Relaxed structures: SrCuSeF

In SrCuSeF, every Cu atom was replaced by Li or Au. Each began in the structure of SrCuSeF, and the atoms and the lattice relaxed within its symmetry.

SrCuSeF (P4/nmm), relaxed in PBEsol (VASP):
{"group": "P4/nmm", "origin": 2, "cell": {"a": 4.021, "c": 8.729}, "sites": [["Cu", "2a", 0.25, 0.75, 0], ["F", "2b", 0.25, 0.75, 0.5], ["Se", "2c", 0.25, 0.25, 0.1684], ["Sr", "2c", 0.25, 0.25, 0.6629]]}

SrCuSeF (P4/nmm), relaxed in LDA (GPAW):
{"group": "P4/nmm", "origin": 2, "cell": {"a": 3.965, "c": 8.57}, "sites": [["Cu", "2a", 0.25, 0.75, 0], ["F", "2b", 0.25, 0.75, 0.5], ["Se", "2c", 0.25, 0.25, 0.1701], ["Sr", "2c", 0.25, 0.25, 0.6627]]}

SrLiSeF (P4/nmm), relaxed in r2SCAN (VASP):
{"group": "P4/nmm", "origin": 2, "cell": {"a": 4.102, "c": 9.057}, "sites": [["F", "2b", 0.25, 0.75, 0.5], ["Li", "2a", 0.25, 0.75, 0], ["Se", "2c", 0.25, 0.25, 0.1692], ["Sr", "2c", 0.25, 0.25, 0.6545]]}

SrLiSeF (P4/nmm), relaxed in HSE06 (VASP):
{"group": "P4/nmm", "origin": 2, "cell": {"a": 4.101, "c": 9.094}, "sites": [["F", "2b", 0.25, 0.75, 0.5], ["Li", "2a", 0.25, 0.75, 0], ["Se", "2c", 0.25, 0.25, 0.1681], ["Sr", "2c", 0.25, 0.25, 0.6549]]}

SrAuSeF (P4/nmm), unstable to distortion according to a learned potential, relaxed in LDA (GPAW):
{"group": "P4/nmm", "origin": 2, "cell": {"a": 4.094, "c": 8.849}, "sites": [["Au", "2a", 0.25, 0.75, 0], ["F", "2b", 0.25, 0.75, 0.5], ["Se", "2c", 0.25, 0.25, 0.2063], ["Sr", "2c", 0.25, 0.25, 0.653]]}

SrAuSeF (P4/nmm), unstable to distortion according to a learned potential, relaxed in r2SCAN (VASP):
{"group": "P4/nmm", "origin": 2, "cell": {"a": 4.154, "c": 9.255}, "sites": [["Au", "2a", 0.25, 0.75, 0], ["F", "2b", 0.25, 0.75, 0.5], ["Se", "2c", 0.25, 0.25, 0.203], ["Sr", "2c", 0.25, 0.25, 0.6512]]}

SrAuSeF (P4/nmm), unstable to distortion according to a learned potential, relaxed in HSE06 (VASP):
{"group": "P4/nmm", "origin": 2, "cell": {"a": 4.178, "c": 9.209}, "sites": [["Au", "2a", 0.25, 0.75, 0], ["F", "2b", 0.25, 0.75, 0.5], ["Se", "2c", 0.25, 0.25, 0.1991], ["Sr", "2c", 0.25, 0.25, 0.6516]]}
